Tetragonal Ni5CuIn4 from first principles

This crystal was modelled from Co5CuGa4 (P4/mmm) by replacing Co by Ni, then replacing Ga by In.

The geometry is from r2SCAN (VASP, 500 eV cutoff) under symmetry constraints. Values from the machine-learned potential MACE-MPA-0 and N12 (VASP) follow a separate relaxation.

Computing times, on virtual CPUs of a shared Intel Xeon server
Method | k-points | One run
r2SCAN (VASP) | 10×10×2 | not given
r2SCAN (GPAW) | 10×10×2 | 7.7 min on 8 CPUs
N12 (VASP) | 10×10×2 | not given
revTPSS (VASP) | 10×10×2 | not given
MACE-MPA-0 | n/a | under 1 s on 1 CPU
One run is the wall time to compute the 10-atom cell from scratch, at fixed geometry with those k-points, plus any analysis of its bands, orbitals and charges, which differs between methods.

The properties listed below are for a state with no moment on Ni. N12 is a nonseparable gradient functional of the Minnesota family, fitted to molecules and solids. The density of states is a broadened average over interpolated bands, and can be 20% or more from the value at the Fermi level itself.

Property | r2SCAN | MACE-MPA-0 | N12
Formation energy (eV/atom) | −0.082 | −0.066 | −0.173
Volume per atom (Å³) | 14.29 | 14.75 | 14.20
Bulk modulus (GPa) | n/a | 125 | n/a
Density of states at E_F (states/eV per atom) | 0.47 | n/a | 0.46

It has no band gap in r2SCAN, and the states at the Fermi level are mainly Ni d.

At 0 K, MACE-MPA-0 finds a vibration that is very soft or unstable.

The crystal is tetragonal (P4/mmm). Its primitive cell in extended XYZ format, in Å:
10
Lattice="-3.0831 0 0 0 -3.0831 0 0 0 15.033" pbc="T T T"
Ni 0 0 0
Ni 0 0 3.186
Ni 0 0 11.847
Ni 0 0 6.274
Ni 0 0 8.759
Cu -1.542 -1.542 7.517
In -1.542 -1.542 1.588
In -1.542 -1.542 13.445
In -1.542 -1.542 4.758
In -1.542 -1.542 10.275